Relaxed structures: CdPbSeTe

Films of CdPbSeTe with (11-20) faces were cut to different thicknesses. Each has the bulk's composition, and bare surfaces. Indices refer to the conventional cell of the ordered crystal (P3m1). The in-plane lattice was held at the bulk's, and all atoms relaxed.

The (11-20) surface of CdPbSeTe (P3m1), 4.6 Å film, relaxed in PBEsol (GPAW):
8
Lattice="8.0079 0 0 0 7.8665 0 0 0 15.3114" pbc="T T F"
Pb 6.599 7.707 6.266
Te 6.445 2.936 6.353
Se 4.011 6.762 6.831
Cd 4.299 4.243 7.435
Cd 0.295 4.243 7.877
Se 0.007 6.762 8.48
Te 2.441 2.936 8.958
Pb 2.595 7.707 9.046

The (11-20) surface of CdPbSeTe (P3m1), 6.9 Å film, relaxed in PBEsol (GPAW):
12
Lattice="8.0079 0 0 0 7.8665 0 0 0 17.6229" pbc="T T F"
Te 6.653 2.905 6.446
Pb 6.645 7.678 6.378
Se 4.022 6.8 6.524
Cd 4.413 4.316 7.112
Te 2.526 3.165 8.811
Cd 7.756 3.945 8.811
Se 7.714 6.678 8.811
Pb 2.602 7.761 8.811
Cd 4.413 4.316 10.511
Se 4.022 6.8 11.099
Te 6.653 2.905 11.177
Pb 6.645 7.678 11.245

The (11-20) surface of CdPbSeTe (P3m1), 9.2 Å film, relaxed in PBEsol (GPAW):
16
Lattice="8.0079 0 0 0 7.8665 0 0 0 19.9343" pbc="T T F"
Pb 6.653 7.688 6.285
Te 6.632 2.9 6.408
Se 4.071 6.796 6.694
Cd 4.471 4.318 7.29
Se 7.864 6.673 8.627
Cd 7.866 3.988 8.654
Te 2.563 3.16 8.904
Pb 2.589 7.773 8.921
Te 6.567 3.16 11.03
Pb 6.593 7.773 11.013
Cd 3.862 3.988 11.28
Se 3.86 6.673 11.308
Cd 0.467 4.318 12.644
Se 0.067 6.796 13.241
Te 2.628 2.9 13.527
Pb 2.649 7.688 13.65

The (11-20) surface of CdPbSeTe (P3m1), 11.6 Å film, relaxed in PBEsol (GPAW):
20
Lattice="8.0079 0 0 0 7.8665 0 0 0 22.2458" pbc="T T F"
Pb 6.717 7.678 6.317
Te 6.684 2.886 6.482
Se 4.118 6.768 6.549
Cd 4.488 4.315 7.237
Cd 7.871 4.015 8.746
Se 7.835 6.694 8.719
Te 2.566 3.149 8.837
Pb 2.608 7.772 8.757
Te 6.607 3.171 11.123
Cd 3.925 4.032 11.123
Se 3.892 6.709 11.123
Pb 6.573 7.779 11.123
Te 2.566 3.149 13.409
Cd 7.871 4.015 13.5
Se 7.835 6.694 13.527
Pb 2.608 7.772 13.489
Cd 4.488 4.315 15.009
Se 4.118 6.768 15.697
Te 6.684 2.886 15.764
Pb 6.717 7.678 15.929
